Relaxed structures: Hf4Ti3C3N4

The amount of B in Hf4Ti3C3N4 was varied, by putting it in place of one C atom (site 3 of 3) in cells of 42 and 28 atoms. In each cell the atoms and the lattice relaxed.

B substituting for C (site 3 of 3) in Hf4Ti3C3N4 (R3m), 11.1% B, relaxed in r2SCAN:
42
Lattice="-0.0001 -5.4895 -0.0005 -4.754 2.7447 0.0009 1.5872 -0.9164 -17.9502" pbc="T T T"
Hf 0.003 -3.661 -17.826
Hf -1.582 -0.917 -17.825
Hf -3.167 1.828 -17.814
N -3.167 -1.828 -16.602
N 0 -1.833 -16.602
N -1.58 0.912 -16.602
Ti -1.559 -2.733 -15.288
Ti -3.167 -0.028 -15.288
Ti -0.021 0.012 -15.288
C 0.002 -3.661 -14.095
C -1.583 -0.916 -14.095
B -3.167 1.829 -14.12
Hf -3.168 -1.818 -12.758
Hf -0.009 -1.837 -12.759
Hf -1.572 0.907 -12.758
N -1.581 -2.744 -11.399
N -3.168 -0.004 -11.398
N 0 0 -11.399
Ti 0.002 -3.661 -10.189
Ti -1.583 -0.916 -10.188
Ti -3.167 1.828 -10.183
N -3.168 -1.832 -9.061
N 0.003 -1.83 -9.061
N -1.585 0.915 -9.061
Ti -1.583 -2.745 -7.809
Ti -3.168 -0.002 -7.808
Ti 0 0 -7.809
C 0 -3.66 -6.63
C -1.584 -0.915 -6.629
C -3.168 1.829 -6.629
Hf -3.169 -1.83 -5.282
Hf 0.001 -1.83 -5.283
Hf -1.584 0.915 -5.282
C -1.584 -2.745 -3.874
C -3.169 0 -3.873
C 0 0 -3.873
Hf 0 -3.66 -2.614
Hf -1.584 -0.915 -2.614
Hf -3.169 1.83 -2.614
N -3.171 -1.831 -1.194
N 0 -1.828 -1.194
N -1.583 0.914 -1.194

B substituting for C (site 3 of 3) in Hf4Ti3C3N4 (R3m), 11.1% B, relaxed in PBEsol:
42
Lattice="0.0002 -5.4531 -0.0001 -4.7229 2.7268 0.0002 1.5748 -0.9092 -17.8207" pbc="T T T"
Hf 0.001 -3.636 -17.696
Hf -1.574 -0.909 -17.696
Hf -3.148 1.818 -17.685
N -3.148 -1.816 -16.456
N -0.001 -1.819 -16.457
N -1.573 0.908 -16.457
Ti -1.546 -2.711 -15.191
Ti -3.148 -0.032 -15.191
Ti -0.028 0.016 -15.191
C 0.001 -3.636 -13.996
C -1.574 -0.909 -13.996
B -3.148 1.818 -14.02
Hf -3.148 -1.8 -12.659
Hf -0.015 -1.827 -12.659
Hf -1.559 0.9 -12.659
N -1.573 -2.726 -11.313
N -3.148 -0.001 -11.313
N 0 0 -11.313
Ti 0.001 -3.636 -10.116
Ti -1.573 -0.91 -10.116
Ti -3.147 1.817 -10.114
N -3.148 -1.82 -8.992
N 0.002 -1.817 -8.992
N -1.576 0.91 -8.992
Ti -1.573 -2.726 -7.765
Ti -3.148 -0.001 -7.765
Ti 0 0 -7.765
C 0 -3.636 -6.59
C -1.574 -0.909 -6.59
C -3.148 1.818 -6.589
Hf -3.148 -1.818 -5.246
Hf 0 -1.818 -5.246
Hf -1.574 0.909 -5.246
C -1.574 -2.727 -3.856
C -3.148 0 -3.856
C 0 0 -3.856
Hf 0 -3.636 -2.585
Hf -1.574 -0.909 -2.585
Hf -3.149 1.818 -2.585
N -3.15 -1.819 -1.19
N 0 -1.815 -1.19
N -1.573 0.908 -1.19

B substituting for C (site 3 of 3) in Hf4Ti3C3N4 (R3m), 16.7% B, relaxed in r2SCAN:
28
Lattice="-1.5851 2.7454 0 1.5851 2.7454 0 0 -1.8303 -35.9859" pbc="T T T"
Hf 0 3.661 -35.915
N 0 0 -34.703
Ti 0 1.83 -33.364
B 0 3.661 -32.145
Hf 0 0 -30.726
N 0 1.83 -29.354
Ti 0 3.661 -28.162
N 0 0 -27.024
Ti 0 1.83 -25.762
C 0 3.661 -24.592
Hf 0 0 -23.237
C 0 1.83 -21.833
Hf 0 3.661 -20.573
N 0 0 -19.153
Hf 0 1.83 -17.834
N 0 3.661 -16.604
Ti 0 0 -15.314
C 0 1.83 -14.128
Hf 0 3.661 -12.82
N 0 0 -11.467
Ti 0 1.83 -10.242
N 0 3.661 -9.118
Ti 0 0 -7.863
C 0 1.83 -6.686
Hf 0 3.661 -5.332
C 0 0 -3.93
Hf 0 1.83 -2.667
N 0 3.661 -1.246

B substituting for C (site 3 of 3) in Hf4Ti3C3N4 (R3m), 16.7% B, relaxed in PBEsol:
28
Lattice="-1.5744 2.7269 0 1.5744 2.7269 0 0 -1.818 -35.7345" pbc="T T T"
Hf 0 3.636 -35.665
N 0 0 -34.429
Ti 0 1.818 -33.159
B 0 3.636 -31.92
Hf 0 0 -30.499
N 0 1.818 -29.15
Ti 0 3.636 -27.958
N 0 0 -26.831
Ti 0 1.818 -25.596
C 0 3.636 -24.427
Hf 0 0 -23.08
C 0 1.818 -21.691
Hf 0 3.636 -20.42
N 0 0 -19.025
Hf 0 1.818 -17.709
N 0 3.636 -16.466
Ti 0 0 -15.214
C 0 1.818 -14.032
Hf 0 3.636 -12.723
N 0 0 -11.38
Ti 0 1.818 -10.171
N 0 3.636 -9.049
Ti 0 0 -7.821
C 0 1.818 -6.646
Hf 0 3.636 -5.297
C 0 0 -3.913
Hf 0 1.818 -2.638
N 0 3.636 -1.243
